Relaxed structures: Cd3ZnSTe3

In Cd3ZnSTe3, a fraction x of the Cd atoms was replaced by Hg. Every composition used one cell of 8 atoms with 3 of these sites, and the atoms and the lattice relaxed.

Cd3ZnSTe3 (Amm2), relaxed in PBEsol+U (VASP):
{"group": "Amm2", "cell": {"a": 4.353, "b": 8.85, "c": 12.408}, "sites": [["Cd", "2a", 0, 0, 0.496], ["Cd", "4e", 0.5, 0.2287, 0.2418], ["S", "2b", 0.5, 0, 0.1125], ["Te", "2b", 0.5, 0, 0.6295], ["Te", "4d", 0, 0.2348, 0.8816], ["Zn", "2a", 0, 0, 0.0152]]}

Cd3ZnSTe3 (Amm2), relaxed in r2SCAN+SOC (our DFT code):
{"group": "Amm2", "cell": {"a": 4.408, "b": 8.949, "c": 12.542}, "sites": [["Cd", "2a", 0, 0, 0.4983], ["Cd", "4e", 0.5, 0.2282, 0.2417], ["S", "2b", 0.5, 0, 0.1134], ["Te", "2b", 0.5, 0, 0.6305], ["Te", "4d", 0, 0.2378, 0.881], ["Zn", "2a", 0, 0, 0.0125]]}

Cd3ZnSTe3 (Amm2), relaxed in HISS (our DFT code):
{"group": "Amm2", "cell": {"a": 4.394, "b": 8.91, "c": 12.507}, "sites": [["Cd", "2a", 0, 0, 0.4987], ["Cd", "4e", 0.5, 0.2289, 0.2418], ["S", "2b", 0.5, 0, 0.1143], ["Te", "2b", 0.5, 0, 0.6302], ["Te", "4d", 0, 0.2388, 0.8805], ["Zn", "2a", 0, 0, 0.0121]]}

Cd3ZnSTe3 (Amm2), relaxed in LDA (CP2K):
{"group": "Amm2", "cell": {"a": 4.331, "b": 8.812, "c": 12.358}, "sites": [["Cd", "2a", 0, 0, 0.497], ["Cd", "4e", 0.5, 0.2282, 0.2418], ["S", "2b", 0.5, 0, 0.1126], ["Te", "2b", 0.5, 0, 0.6303], ["Te", "4d", 0, 0.2365, 0.8811], ["Zn", "2a", 0, 0, 0.0144]]}

Cd2HgZnSTe3 (Amm2), relaxed in PBEsol (our DFT code):
{"group": "Amm2", "cell": {"a": 4.369, "b": 8.872, "c": 12.44}, "sites": [["Cd", "4e", 0.5, 0.2272, 0.2417], ["Hg", "2a", 0, 0, 0.4971], ["S", "2b", 0.5, 0, 0.1135], ["Te", "2b", 0.5, 0, 0.6317], ["Te", "4d", 0, 0.2366, 0.8803], ["Zn", "2a", 0, 0, 0.0138]]}

Cd2HgZnSTe3 (Amm2), relaxed in PBEsol+U (VASP):
{"group": "Amm2", "cell": {"a": 4.355, "b": 8.856, "c": 12.433}, "sites": [["Cd", "4e", 0.5, 0.2277, 0.2418], ["Hg", "2a", 0, 0, 0.4955], ["S", "2b", 0.5, 0, 0.1124], ["Te", "2b", 0.5, 0, 0.6308], ["Te", "4d", 0, 0.2341, 0.8811], ["Zn", "2a", 0, 0, 0.0155]]}

Cd2HgZnSTe3 (Amm2), relaxed in r2SCAN+SOC (our DFT code):
{"group": "Amm2", "cell": {"a": 4.409, "b": 8.944, "c": 12.536}, "sites": [["Cd", "4e", 0.5, 0.2279, 0.2417], ["Hg", "2a", 0, 0, 0.497], ["S", "2b", 0.5, 0, 0.1137], ["Te", "2b", 0.5, 0, 0.6304], ["Te", "4d", 0, 0.2369, 0.8809], ["Zn", "2a", 0, 0, 0.0136]]}

Cd2HgZnSTe3 (Amm2), relaxed in HISS (our DFT code):
{"group": "Amm2", "cell": {"a": 4.396, "b": 8.903, "c": 12.507}, "sites": [["Cd", "4e", 0.5, 0.2283, 0.2419], ["Hg", "2a", 0, 0, 0.4986], ["S", "2b", 0.5, 0, 0.1141], ["Te", "2b", 0.5, 0, 0.6308], ["Te", "4d", 0, 0.2387, 0.8803], ["Zn", "2a", 0, 0, 0.0122]]}

Cd2HgZnSTe3 (Amm2), relaxed in HSE06 (our DFT code):
{"group": "Amm2", "cell": {"a": 4.423, "b": 8.958, "c": 12.578}, "sites": [["Cd", "4e", 0.5, 0.2284, 0.242], ["Hg", "2a", 0, 0, 0.4986], ["S", "2b", 0.5, 0, 0.1142], ["Te", "2b", 0.5, 0, 0.6308], ["Te", "4d", 0, 0.2387, 0.8801], ["Zn", "2a", 0, 0, 0.0121]]}

CdHg2ZnSTe3 (Amm2), relaxed in r2SCAN (our DFT code):
{"group": "Amm2", "cell": {"a": 4.409, "b": 8.977, "c": 12.586}, "sites": [["Cd", "2a", 0, 0, 0.4966], ["Hg", "4e", 0.5, 0.2296, 0.2419], ["S", "2b", 0.5, 0, 0.1128], ["Te", "2b", 0.5, 0, 0.6284], ["Te", "4d", 0, 0.2371, 0.8821], ["Zn", "2a", 0, 0, 0.0143]]}

CdHg2ZnSTe3 (Amm2), relaxed in PBEsol (our DFT code):
{"group": "Amm2", "cell": {"a": 4.373, "b": 8.889, "c": 12.462}, "sites": [["Cd", "2a", 0, 0, 0.4954], ["Hg", "4e", 0.5, 0.2303, 0.2418], ["S", "2b", 0.5, 0, 0.1141], ["Te", "2b", 0.5, 0, 0.6274], ["Te", "4d", 0, 0.2362, 0.8818], ["Zn", "2a", 0, 0, 0.0158]]}

CdHg2ZnSTe3 (Amm2), relaxed in HISS (our DFT code):
{"group": "Amm2", "cell": {"a": 4.412, "b": 8.894, "c": 12.487}, "sites": [["Cd", "2a", 0, 0, 0.4976], ["Hg", "4e", 0.5, 0.232, 0.2429], ["S", "2b", 0.5, 0, 0.1151], ["Te", "2b", 0.5, 0, 0.6272], ["Te", "4d", 0, 0.2383, 0.8805], ["Zn", "2a", 0, 0, 0.0134]]}

CdHg2ZnSTe3 (Amm2), relaxed in HSE06 (our DFT code):
{"group": "Amm2", "cell": {"a": 4.446, "b": 8.943, "c": 12.56}, "sites": [["Cd", "2a", 0, 0, 0.4969], ["Hg", "4e", 0.5, 0.2328, 0.2429], ["S", "2b", 0.5, 0, 0.1155], ["Te", "2b", 0.5, 0, 0.6263], ["Te", "4d", 0, 0.2375, 0.8807], ["Zn", "2a", 0, 0, 0.0141]]}

Hg3ZnSTe3 (Amm2), relaxed in PBEsol (our DFT code):
{"group": "Amm2", "cell": {"a": 4.379, "b": 8.884, "c": 12.495}, "sites": [["Hg", "2a", 0, 0, 0.4939], ["Hg", "4e", 0.5, 0.2309, 0.2419], ["S", "2b", 0.5, 0, 0.115], ["Te", "2b", 0.5, 0, 0.6274], ["Te", "4d", 0, 0.2347, 0.8814], ["Zn", "2a", 0, 0, 0.0171]]}

Hg3ZnSTe3 (Amm2), relaxed in PBEsol+U (VASP):
{"group": "Amm2", "cell": {"a": 4.367, "b": 8.872, "c": 12.493}, "sites": [["Hg", "2a", 0, 0, 0.4914], ["Hg", "4e", 0.5, 0.2325, 0.242], ["S", "2b", 0.5, 0, 0.1146], ["Te", "2b", 0.5, 0, 0.6258], ["Te", "4d", 0, 0.2317, 0.8823], ["Zn", "2a", 0, 0, 0.0196]]}

Hg3ZnSTe3 (Amm2), relaxed in r2SCAN+SOC (our DFT code):
{"group": "Amm2", "cell": {"a": 4.403, "b": 8.943, "c": 12.575}, "sites": [["Hg", "2a", 0, 0, 0.4948], ["Hg", "4e", 0.5, 0.2305, 0.2419], ["S", "2b", 0.5, 0, 0.1144], ["Te", "2b", 0.5, 0, 0.6279], ["Te", "4d", 0, 0.2362, 0.8814], ["Zn", "2a", 0, 0, 0.0163]]}

Hg3ZnSTe3 (Amm2), relaxed in HISS (our DFT code):
{"group": "Amm2", "cell": {"a": 4.426, "b": 8.859, "c": 12.489}, "sites": [["Hg", "2a", 0, 0, 0.4942], ["Hg", "4e", 0.5, 0.2348, 0.243], ["S", "2b", 0.5, 0, 0.1175], ["Te", "2b", 0.5, 0, 0.6247], ["Te", "4d", 0, 0.2354, 0.8804], ["Zn", "2a", 0, 0, 0.0167]]}

Hg3ZnSTe3 (Amm2), relaxed in HSE06 (our DFT code):
{"group": "Amm2", "cell": {"a": 4.457, "b": 8.926, "c": 12.571}, "sites": [["Hg", "2a", 0, 0, 0.4928], ["Hg", "4e", 0.5, 0.2355, 0.2429], ["S", "2b", 0.5, 0, 0.1183], ["Te", "2b", 0.5, 0, 0.624], ["Te", "4d", 0, 0.2346, 0.8805], ["Zn", "2a", 0, 0, 0.0181]]}

Hg3ZnSTe3 (Amm2), relaxed in LDA (CP2K):
{"group": "Amm2", "cell": {"a": 4.349, "b": 8.836, "c": 12.4}, "sites": [["Hg", "2a", 0, 0, 0.4949], ["Hg", "4e", 0.5, 0.2286, 0.2415], ["S", "2b", 0.5, 0, 0.1135], ["Te", "2b", 0.5, 0, 0.6288], ["Te", "4d", 0, 0.2348, 0.8816], ["Zn", "2a", 0, 0, 0.0166]]}
